Relaxed structures: C2H6N10O2

Hydrostatic pressure was applied to C2H6N10O2. The atoms and the lattice relaxed at each pressure.

C2H6N10O2 (P-1), relaxed in HSE06+D3 (VASP):
{"group": "P-1", "cell": {"a": 4.711, "b": 6.027, "c": 6.803, "alpha": 98.98, "beta": 93.69, "gamma": 107.29}, "sites": [["C", "2i", 0.0814, 0.9198, 0.0159], ["H", "2i", 0.2443, 0.2926, 0.4323], ["H", "2i", 0.3792, 0.6879, 0.5789], ["H", "2i", 0.4964, 0.3482, 0.6475], ["N", "2i", 0.1576, 0.7781, 0.8692], ["N", "2i", 0.1904, 0.8862, 0.1901], ["N", "2i", 0.3123, 0.6589, 0.9519], ["N", "2i", 0.3302, 0.7273, 0.1445], ["N", "2i", 0.4648, 0.3763, 0.5], ["O", "2i", 0.1065, 0.7538, 0.6752]]}

C2H6N10O2 (P-1), relaxed in rVV10 (our DFT code):
{"group": "P-1", "cell": {"a": 4.8, "b": 5.862, "c": 6.729, "alpha": 97.76, "beta": 92.34, "gamma": 109.71}, "sites": [["C", "2i", 0.079, 0.9175, 0.0111], ["H", "2i", 0.2283, 0.2842, 0.4494], ["H", "2i", 0.4019, 0.7082, 0.5645], ["H", "2i", 0.4833, 0.357, 0.6656], ["N", "2i", 0.165, 0.7907, 0.8544], ["N", "2i", 0.1758, 0.8652, 0.1837], ["N", "2i", 0.3161, 0.6594, 0.9302], ["N", "2i", 0.3197, 0.7082, 0.1281], ["N", "2i", 0.4524, 0.3708, 0.5112], ["O", "2i", 0.1291, 0.7903, 0.6585]]}

C2H6N10O2 (P-1), at 1.5 GPa, relaxed in HSE06+D3 (VASP) (doubtful: two programs disagree under rVV10):
{"group": "P-1", "cell": {"a": 4.68, "b": 5.815, "c": 6.597, "alpha": 97.76, "beta": 91.64, "gamma": 109.65}, "sites": [["C", "2i", 0.079, 0.9158, 0.0099], ["H", "2i", 0.2216, 0.2881, 0.4534], ["H", "2i", 0.4054, 0.7115, 0.56], ["H", "2i", 0.4768, 0.3623, 0.6697], ["N", "2i", 0.1669, 0.7905, 0.8516], ["N", "2i", 0.1743, 0.86, 0.1821], ["N", "2i", 0.3159, 0.6592, 0.9256], ["N", "2i", 0.3183, 0.7041, 0.1241], ["N", "2i", 0.4489, 0.3734, 0.5139], ["O", "2i", 0.133, 0.7922, 0.6552]]}

C2H6N10O2 (P-1), at 1.5 GPa, relaxed in rVV10 (our DFT code) (doubtful: two programs disagree under rVV10):
{"group": "P-1", "cell": {"a": 4.761, "b": 5.735, "c": 6.583, "alpha": 96.96, "beta": 90.87, "gamma": 111.08}, "sites": [["C", "2i", 0.0781, 0.9155, 0.0083], ["H", "2i", 0.2125, 0.2833, 0.4613], ["H", "2i", 0.4205, 0.7235, 0.5526], ["H", "2i", 0.4678, 0.3649, 0.6781], ["N", "2i", 0.1658, 0.8501, 0.1805], ["N", "2i", 0.1728, 0.7992, 0.8451], ["N", "2i", 0.3134, 0.6951, 0.1182], ["N", "2i", 0.3207, 0.6611, 0.9167], ["N", "2i", 0.441, 0.3691, 0.5192], ["O", "2i", 0.1475, 0.814, 0.6472]]}

C2H6N10O2 (P-1), at 1.5 GPa, relaxed in r2SCAN+D3(BJ) (our DFT code) (doubtful: two programs disagree under rVV10):
{"group": "P-1", "cell": {"a": 4.718, "b": 5.704, "c": 6.546, "alpha": 96.97, "beta": 90.82, "gamma": 110.91}, "sites": [["C", "2i", 0.0784, 0.9157, 0.0098], ["H", "2i", 0.2159, 0.2842, 0.4573], ["H", "2i", 0.4159, 0.7196, 0.5575], ["H", "2i", 0.4689, 0.3597, 0.6737], ["N", "2i", 0.1688, 0.8541, 0.1825], ["N", "2i", 0.1718, 0.7958, 0.8485], ["N", "2i", 0.315, 0.6986, 0.122], ["N", "2i", 0.3196, 0.6602, 0.9216], ["N", "2i", 0.4428, 0.3692, 0.5162], ["O", "2i", 0.1439, 0.8057, 0.652]]}

C2H6N10O2 (P-1), at 3 GPa, relaxed in HSE06+D3 (VASP) (doubtful: two programs disagree under rVV10):
{"group": "P-1", "cell": {"a": 4.654, "b": 5.705, "c": 6.497, "alpha": 97.11, "beta": 90.67, "gamma": 110.74}, "sites": [["C", "2i", 0.0785, 0.9143, 0.008], ["H", "2i", 0.2106, 0.2862, 0.4602], ["H", "2i", 0.4182, 0.7219, 0.5518], ["H", "2i", 0.465, 0.3664, 0.6777], ["N", "2i", 0.1682, 0.8498, 0.18], ["N", "2i", 0.1721, 0.796, 0.8454], ["N", "2i", 0.3148, 0.6951, 0.1175], ["N", "2i", 0.3194, 0.6598, 0.9166], ["N", "2i", 0.4409, 0.3716, 0.5189], ["O", "2i", 0.145, 0.8079, 0.6476]]}

C2H6N10O2 (P-1), at 3 GPa, relaxed in rVV10 (our DFT code) (doubtful: two programs disagree under rVV10):
{"group": "P-1", "cell": {"a": 4.732, "b": 5.66, "c": 6.5, "alpha": 96.55, "beta": 90.05, "gamma": 111.86}, "sites": [["C", "2i", 0.0778, 0.9148, 0.008], ["H", "2i", 0.2028, 0.2838, 0.4647], ["H", "2i", 0.4323, 0.7319, 0.5483], ["H", "2i", 0.4569, 0.3658, 0.6825], ["N", "2i", 0.1609, 0.8446, 0.1812], ["N", "2i", 0.1775, 0.8024, 0.8424], ["N", "2i", 0.3108, 0.6902, 0.1169], ["N", "2i", 0.3241, 0.6618, 0.9134], ["N", "2i", 0.4334, 0.3676, 0.5218], ["O", "2i", 0.1574, 0.8231, 0.6429]]}

C2H6N10O2 (P-1), at 3 GPa, relaxed in r2SCAN+D3(BJ) (our DFT code) (doubtful: two programs disagree under rVV10):
{"group": "P-1", "cell": {"a": 4.689, "b": 5.624, "c": 6.456, "alpha": 83.52, "beta": 89.93, "gamma": 68.25}, "sites": [["C", "2i", 0.078, 0.0852, 0.0093], ["H", "2i", 0.2042, 0.7143, 0.461], ["H", "2i", 0.4308, 0.2703, 0.5528], ["H", "2i", 0.4552, 0.6398, 0.6786], ["N", "2i", 0.1626, 0.1528, 0.183], ["N", "2i", 0.1775, 0.2, 0.8453], ["N", "2i", 0.3115, 0.3075, 0.1203], ["N", "2i", 0.3234, 0.3389, 0.9176], ["N", "2i", 0.4334, 0.6325, 0.519], ["O", "2i", 0.1561, 0.1829, 0.6471]]}

C2H6N10O2 (P-1), at 4.5 GPa, relaxed in HSE06+D3 (VASP):
{"group": "P-1", "cell": {"a": 4.626, "b": 5.638, "c": 6.427, "alpha": 83.31, "beta": 89.97, "gamma": 68.56}, "sites": [["C", "2i", 0.0782, 0.0864, 0.0075], ["H", "2i", 0.2019, 0.7139, 0.4632], ["H", "2i", 0.4283, 0.2709, 0.5477], ["H", "2i", 0.4553, 0.6326, 0.6818], ["N", "2i", 0.164, 0.1556, 0.1802], ["N", "2i", 0.1763, 0.201, 0.8427], ["N", "2i", 0.3127, 0.3097, 0.1158], ["N", "2i", 0.3225, 0.3397, 0.9131], ["N", "2i", 0.4344, 0.6297, 0.5213], ["O", "2i", 0.1539, 0.1833, 0.6437]]}

C2H6N10O2 (P-1), at 4.5 GPa, relaxed in rVV10 (our DFT code):
{"group": "P-1", "cell": {"a": 4.713, "b": 5.597, "c": 6.435, "alpha": 83.64, "beta": 89.47, "gamma": 67.57}, "sites": [["C", "2i", 0.0778, 0.0856, 0.0085], ["H", "2i", 0.1944, 0.7142, 0.4654], ["H", "2i", 0.444, 0.2609, 0.5466], ["H", "2i", 0.4463, 0.6354, 0.6846], ["N", "2i", 0.1573, 0.1578, 0.1833], ["N", "2i", 0.1814, 0.1962, 0.8417], ["N", "2i", 0.309, 0.3124, 0.1185], ["N", "2i", 0.327, 0.3382, 0.9134], ["N", "2i", 0.4262, 0.6338, 0.5226], ["O", "2i", 0.1649, 0.1726, 0.6407]]}

C2H6N10O2 (P-1), at 4.5 GPa, relaxed in r2SCAN+D3(BJ) (our DFT code):
{"group": "P-1", "cell": {"a": 4.672, "b": 5.559, "c": 6.386, "alpha": 83.72, "beta": 89.25, "gamma": 67.64}, "sites": [["C", "2i", 0.0779, 0.0856, 0.0098], ["H", "2i", 0.1947, 0.7113, 0.4611], ["H", "2i", 0.4415, 0.6414, 0.6806], ["H", "2i", 0.4444, 0.2621, 0.5509], ["N", "2i", 0.1583, 0.1555, 0.1854], ["N", "2i", 0.1818, 0.1984, 0.8446], ["N", "2i", 0.3091, 0.3103, 0.1221], ["N", "2i", 0.3263, 0.3389, 0.9176], ["N", "2i", 0.4249, 0.634, 0.5197], ["O", "2i", 0.1646, 0.1782, 0.6446]]}
